Relaxed structures: KBiSeTe

In KBiSeTe, every Bi atom was replaced by Sc, As or Sb. Each began in the structure of KBiSeTe, and the atoms and the lattice relaxed within its symmetry.

KBiSeTe (R3m), relaxed in HSE06 (VASP):
{"group": "R3m", "cell": {"a": 4.406, "c": 24.061}, "sites": [["Bi", "3a", 0, 0, 0.512], ["K", "3a", 0, 0, 0.9993], ["Se", "3a", 0, 0, 0.2443], ["Te", "3a", 0, 0, 0.7706]]}

KBiSeTe (R3m), relaxed in PBEsol (GPAW):
{"group": "R3m", "cell": {"a": 4.367, "c": 23.77}, "sites": [["Bi", "3a", 0, 0, 0.5122], ["K", "3a", 0, 0, 0.9994], ["Se", "3a", 0, 0, 0.2454], ["Te", "3a", 0, 0, 0.7693]]}

KBiSeTe (R3m), relaxed in rVV10 (VASP):
{"group": "R3m", "cell": {"a": 4.469, "c": 23.895}, "sites": [["Bi", "3a", 0, 0, 0.4879], ["K", "3a", 0, 0, 0.0007], ["Se", "3a", 0, 0, 0.7529], ["Te", "3a", 0, 0, 0.2323]]}

KBiSeTe (R3m), relaxed in LAK (VASP):
{"group": "R3m", "cell": {"a": 4.507, "c": 24.001}, "sites": [["Bi", "3a", 0, 0, 0.512], ["K", "3a", 0, 0, 0.9986], ["Se", "3a", 0, 0, 0.2467], ["Te", "3a", 0, 0, 0.7689]]}

KBiSeTe (R3m), relaxed in LDA (SIESTA):
{"group": "R3m", "cell": {"a": 4.354, "c": 23.341}, "sites": [["Bi", "3a", 0, 0, 0.4879], ["K", "3a", 0, 0, 0.0008], ["Se", "3a", 0, 0, 0.7524], ["Te", "3a", 0, 0, 0.2327]]}

KScSeTe (R3m), relaxed in PBEsol (GPAW):
{"group": "R3m", "cell": {"a": 4.078, "c": 23.415}, "sites": [["K", "3a", 0, 0, 0.001], ["Sc", "3a", 0, 0, 0.5127], ["Se", "3a", 0, 0, 0.2389], ["Te", "3a", 0, 0, 0.7736]]}

KScSeTe (R3m), relaxed in rVV10 (VASP):
{"group": "R3m", "cell": {"a": 4.166, "c": 23.605}, "sites": [["K", "3a", 0, 0, 0.0009], ["Sc", "3a", 0, 0, 0.5127], ["Se", "3a", 0, 0, 0.2397], ["Te", "3a", 0, 0, 0.773]]}

KScSeTe (R3m), relaxed in LDA (SIESTA):
{"group": "R3m", "cell": {"a": 4.044, "c": 23.057}, "sites": [["K", "3a", 0, 0, 0.9992], ["Sc", "3a", 0, 0, 0.4872], ["Se", "3a", 0, 0, 0.76], ["Te", "3a", 0, 0, 0.2274]]}

KAsSeTe (R3m), unstable to distortion according to a learned potential, relaxed in PBEsol (GPAW):
{"group": "R3m", "cell": {"a": 4.077, "c": 23.535}, "sites": [["As", "3a", 0, 0, 0.4879], ["K", "3a", 0, 0, 0.0011], ["Se", "3a", 0, 0, 0.7612], ["Te", "3a", 0, 0, 0.2235]]}

KAsSeTe (R3m), unstable to distortion according to a learned potential, relaxed in r2SCAN (VASP):
{"group": "R3m", "cell": {"a": 4.131, "c": 23.725}, "sites": [["As", "3a", 0, 0, 0.5119], ["K", "3a", 0, 0, 0.9986], ["Se", "3a", 0, 0, 0.239], ["Te", "3a", 0, 0, 0.7766]]}

KAsSeTe (R3m), unstable to distortion according to a learned potential, relaxed in rVV10 (VASP):
{"group": "R3m", "cell": {"a": 4.197, "c": 23.743}, "sites": [["As", "3a", 0, 0, 0.4881], ["K", "3a", 0, 0, 0.0013], ["Se", "3a", 0, 0, 0.7593], ["Te", "3a", 0, 0, 0.2252]]}

KAsSeTe (R3m), unstable to distortion according to a learned potential, relaxed in LDA (SIESTA):
{"group": "R3m", "cell": {"a": 4.089, "c": 23.172}, "sites": [["As", "3a", 0, 0, 0.512], ["K", "3a", 0, 0, 0.9987], ["Se", "3a", 0, 0, 0.241], ["Te", "3a", 0, 0, 0.7744]]}

KSbSeTe (R3m), relaxed in rVV10 (VASP):
{"group": "R3m", "cell": {"a": 4.393, "c": 23.894}, "sites": [["K", "3a", 0, 0, 0.9991], ["Sb", "3a", 0, 0, 0.5123], ["Se", "3a", 0, 0, 0.2453], ["Te", "3a", 0, 0, 0.7695]]}

KSbSeTe (R3m), relaxed in LAK (VASP):
{"group": "R3m", "cell": {"a": 4.423, "c": 23.989}, "sites": [["K", "3a", 0, 0, 0.0016], ["Sb", "3a", 0, 0, 0.4879], ["Se", "3a", 0, 0, 0.7551], ["Te", "3a", 0, 0, 0.2292]]}

KSbSeTe (R3m), relaxed in LDA (SIESTA):
{"group": "R3m", "cell": {"a": 4.28, "c": 23.349}, "sites": [["K", "3a", 0, 0, 0.9991], ["Sb", "3a", 0, 0, 0.5122], ["Se", "3a", 0, 0, 0.2458], ["Te", "3a", 0, 0, 0.7691]]}
